Relaxed structures: HgZnSSe

In HgZnSSe, a fraction x of the Se atoms was replaced by Te. Every composition used one cell of 8 atoms with 2 of these sites, and the atoms and the lattice relaxed.

HgZnSSe (Cm), relaxed in PBEsol (VASP):
{"group": "Cm", "cell": {"a": 14.914, "b": 4.052, "c": 7.065, "beta": 117.01}, "sites": [["Hg", "2a", 0.0107, 0.5, 0.1935], ["Hg", "2a", 0.2432, 0.5, 0.0862], ["S", "2a", 0.0767, 0, 0.433], ["S", "2a", 0.3119, 0.5, 0.4892], ["Se", "2a", 0.0471, 0.5, 0.8593], ["Se", "2a", 0.3148, 0, 0.964], ["Zn", "2a", 0.2549, 0, 0.5807], ["Zn", "2a", 0.4907, 0.5, 0.6441]]}

HgZnSSe (Cm), relaxed in r2SCAN (VASP):
{"group": "Cm", "cell": {"a": 15.006, "b": 4.074, "c": 7.12, "beta": 116.94}, "sites": [["Hg", "2a", 0.0095, 0.5, 0.1917], ["Hg", "2a", 0.2431, 0.5, 0.0878], ["S", "2a", 0.0769, 0, 0.4326], ["S", "2a", 0.3126, 0.5, 0.4906], ["Se", "2a", 0.0473, 0.5, 0.8588], ["Se", "2a", 0.314, 0, 0.9627], ["Zn", "2a", 0.2548, 0, 0.5809], ["Zn", "2a", 0.4917, 0.5, 0.6449]]}

HgZnSSe (Cm), relaxed in N12 (VASP):
{"group": "Cm", "cell": {"a": 14.948, "b": 4.061, "c": 7.093, "beta": 117.04}, "sites": [["Hg", "2a", 0.0099, 0.5, 0.1919], ["Hg", "2a", 0.2442, 0.5, 0.0872], ["S", "2a", 0.0762, 0, 0.4326], ["S", "2a", 0.3122, 0.5, 0.4904], ["Se", "2a", 0.0477, 0.5, 0.86], ["Se", "2a", 0.3142, 0, 0.9625], ["Zn", "2a", 0.2541, 0, 0.5797], ["Zn", "2a", 0.4915, 0.5, 0.6457]]}

HgZnSSe (Cm), relaxed in vdW-DF-C09 (SIESTA):
{"group": "Cm", "cell": {"a": 15.044, "b": 4.091, "c": 7.142, "beta": 116.74}, "sites": [["Hg", "2a", 0.0111, 0.5, 0.1951], ["Hg", "2a", 0.2414, 0.5, 0.0864], ["S", "2a", 0.0777, 0, 0.4317], ["S", "2a", 0.3119, 0.5, 0.488], ["Se", "2a", 0.0459, 0.5, 0.8581], ["Se", "2a", 0.3151, 0, 0.9666], ["Zn", "2a", 0.2563, 0, 0.5834], ["Zn", "2a", 0.4905, 0.5, 0.6406]]}

Hg2Zn2S2TeSe (Cm), relaxed in PBEsol (VASP):
{"group": "Cm", "cell": {"a": 15.107, "b": 4.108, "c": 7.213, "beta": 116.7}, "sites": [["Hg", "2a", 0.0132, 0.5, 0.2104], ["Hg", "2a", 0.231, 0.5, 0.0865], ["S", "2a", 0.0832, 0, 0.4374], ["S", "2a", 0.3152, 0.5, 0.4844], ["Se", "2a", 0.0397, 0.5, 0.8547], ["Te", "2a", 0.3141, 0, 0.9654], ["Zn", "2a", 0.2588, 0, 0.5672], ["Zn", "2a", 0.4949, 0.5, 0.644]]}

Hg2Zn2S2TeSe (Cm), relaxed in r2SCAN (VASP):
{"group": "Cm", "cell": {"a": 15.213, "b": 4.135, "c": 7.266, "beta": 116.61}, "sites": [["Hg", "2a", 0.0118, 0.5, 0.2097], ["Hg", "2a", 0.2309, 0.5, 0.0874], ["S", "2a", 0.0835, 0, 0.4369], ["S", "2a", 0.3155, 0.5, 0.4855], ["Se", "2a", 0.0404, 0.5, 0.8532], ["Te", "2a", 0.3138, 0, 0.9653], ["Zn", "2a", 0.2586, 0, 0.5676], ["Zn", "2a", 0.4955, 0.5, 0.6444]]}

Hg2Zn2S2TeSe (Cm), relaxed in N12 (VASP):
{"group": "Cm", "cell": {"a": 15.157, "b": 4.118, "c": 7.252, "beta": 116.82}, "sites": [["Hg", "2a", 0.0137, 0.5, 0.2112], ["Hg", "2a", 0.2327, 0.5, 0.0845], ["S", "2a", 0.0824, 0, 0.4391], ["S", "2a", 0.3142, 0.5, 0.4837], ["Se", "2a", 0.0407, 0.5, 0.8556], ["Te", "2a", 0.3149, 0, 0.9639], ["Zn", "2a", 0.2577, 0, 0.566], ["Zn", "2a", 0.4938, 0.5, 0.6461]]}

Hg2Zn2S2TeSe (Cm), relaxed in vdW-DF-C09 (SIESTA):
{"group": "Cm", "cell": {"a": 15.253, "b": 4.145, "c": 7.276, "beta": 116.43}, "sites": [["Hg", "2a", 0.0135, 0.5, 0.2108], ["Hg", "2a", 0.2267, 0.5, 0.0882], ["S", "2a", 0.0853, 0, 0.4347], ["S", "2a", 0.3165, 0.5, 0.4842], ["Se", "2a", 0.0366, 0.5, 0.8521], ["Te", "2a", 0.3133, 0, 0.9703], ["Zn", "2a", 0.2622, 0, 0.5724], ["Zn", "2a", 0.4959, 0.5, 0.6375]]}

HgZnSTe (Cm), relaxed in PBEsol (VASP):
{"group": "Cm", "cell": {"a": 15.363, "b": 4.225, "c": 7.286, "beta": 116.75}, "sites": [["Hg", "2a", 0.0178, 0.5, 0.2114], ["Hg", "2a", 0.2435, 0.5, 0.0978], ["S", "2a", 0.0788, 0, 0.4313], ["S", "2a", 0.3093, 0.5, 0.4884], ["Te", "2a", 0.0449, 0.5, 0.8536], ["Te", "2a", 0.3179, 0, 0.9732], ["Zn", "2a", 0.2533, 0, 0.5715], ["Zn", "2a", 0.4845, 0.5, 0.6228]]}

HgZnSTe (Cm), relaxed in r2SCAN (VASP):
{"group": "Cm", "cell": {"a": 15.483, "b": 4.256, "c": 7.344, "beta": 116.71}, "sites": [["Hg", "2a", 0.017, 0.5, 0.2071], ["Hg", "2a", 0.2442, 0.5, 0.1011], ["S", "2a", 0.0784, 0, 0.4294], ["S", "2a", 0.3096, 0.5, 0.4911], ["Te", "2a", 0.0461, 0.5, 0.8521], ["Te", "2a", 0.3174, 0, 0.9739], ["Zn", "2a", 0.2522, 0, 0.5725], ["Zn", "2a", 0.4851, 0.5, 0.6229]]}

HgZnSTe (Cm), relaxed in N12 (VASP):
{"group": "Cm", "cell": {"a": 15.416, "b": 4.24, "c": 7.322, "beta": 116.81}, "sites": [["Hg", "2a", 0.0181, 0.5, 0.2093], ["Hg", "2a", 0.2454, 0.5, 0.0981], ["S", "2a", 0.0778, 0, 0.4314], ["S", "2a", 0.3089, 0.5, 0.4885], ["Te", "2a", 0.0461, 0.5, 0.8542], ["Te", "2a", 0.3181, 0, 0.972], ["Zn", "2a", 0.2517, 0, 0.5708], ["Zn", "2a", 0.484, 0.5, 0.6256]]}

HgZnSTe (Cm), relaxed in vdW-DF-C09 (SIESTA):
{"group": "Cm", "cell": {"a": 15.468, "b": 4.279, "c": 7.354, "beta": 116.37}, "sites": [["Hg", "2a", 0.02, 0.5, 0.2108], ["Hg", "2a", 0.2417, 0.5, 0.1024], ["S", "2a", 0.0795, 0, 0.4263], ["S", "2a", 0.3087, 0.5, 0.491], ["Te", "2a", 0.0436, 0.5, 0.8477], ["Te", "2a", 0.3186, 0, 0.9799], ["Zn", "2a", 0.2546, 0, 0.5775], ["Zn", "2a", 0.4832, 0.5, 0.6144]]}
